Relaxed structures: Si2CGe

In Si2CGe, one Si atom in 14 (3-fold site) was replaced by B, Al or V. All runs used one cell of 28 atoms, in which the atoms and the lattice relaxed.

Si2CGe (R3m), relaxed in PBE (GPAW):
{"group": "R3m", "cell": {"a": 3.414, "c": 18.167}, "sites": [["C", "3a", 0, 0, 0.4994], ["Ge", "3a", 0, 0, 0.9946], ["Si", "3a", 0, 0, 0.3938], ["Si", "3a", 0, 0, 0.8621]]}

B substituting for Si (3-fold site) in Si2CGe (R3m), 1 in 14, relaxed in PBE (GPAW):
{"group": "R3", "cell": {"a": 8.856, "c": 18.224}, "sites": [["B", "3a", 0, 0, 0.0029], ["C", "3a", 0, 0, 0.3573], ["C", "9b", 0.0432, 0.8252, 0.0229], ["C", "9b", 0.1461, 0.4292, 0.3568], ["Ge", "3a", 0, 0, 0.8788], ["Ge", "9b", 0.0526, 0.8089, 0.5275], ["Ge", "9b", 0.1371, 0.4254, 0.8634], ["Si", "3a", 0, 0, 0.4622], ["Si", "9b", 0.0439, 0.8108, 0.1277], ["Si", "9b", 0.0533, 0.8085, 0.6603], ["Si", "9b", 0.1401, 0.4224, 0.9957], ["Si", "9b", 0.1556, 0.4473, 0.462]]}

Al substituting for Si (3-fold site) in Si2CGe (R3m), 1 in 14, relaxed in PBE (GPAW):
{"group": "R3", "cell": {"a": 9.052, "c": 18.222}, "sites": [["Al", "3a", 0, 0, 0.0006], ["C", "3a", 0, 0, 0.6425], ["C", "9b", 0.0443, 0.2378, 0.3095], ["C", "9b", 0.1313, 0.7175, 0.6414], ["Ge", "3a", 0, 0, 0.1372], ["Ge", "9b", 0.0486, 0.2366, 0.8055], ["Ge", "9b", 0.1458, 0.7187, 0.1367], ["Si", "3a", 0, 0, 0.5369], ["Si", "9b", 0.0454, 0.2351, 0.2045], ["Si", "9b", 0.0496, 0.2369, 0.6719], ["Si", "9b", 0.139, 0.717, 0.5372], ["Si", "9b", 0.1394, 0.71, 0.0043]]}

V substituting for Si (3-fold site) in Si2CGe (R3m), 1 in 14, spin-polarized, relaxed in PBE (GPAW):
{"group": "R3", "cell": {"a": 9.054, "c": 18.185}, "sites": [["C", "3a", 0, 0, 0.3568], ["C", "9b", 0.0527, 0.789, 0.0246], ["C", "9b", 0.1393, 0.4314, 0.3569], ["Ge", "3a", 0, 0, 0.8721], ["Ge", "9b", 0.0502, 0.8097, 0.5284], ["Ge", "9b", 0.1402, 0.4263, 0.8607], ["Si", "3a", 0, 0, 0.4622], ["Si", "9b", 0.0407, 0.8047, 0.6616], ["Si", "9b", 0.0475, 0.8092, 0.1271], ["Si", "9b", 0.1463, 0.43, 0.9947], ["Si", "9b", 0.1514, 0.4393, 0.4622], ["V", "3a", 0, 0, 0.0103]]}
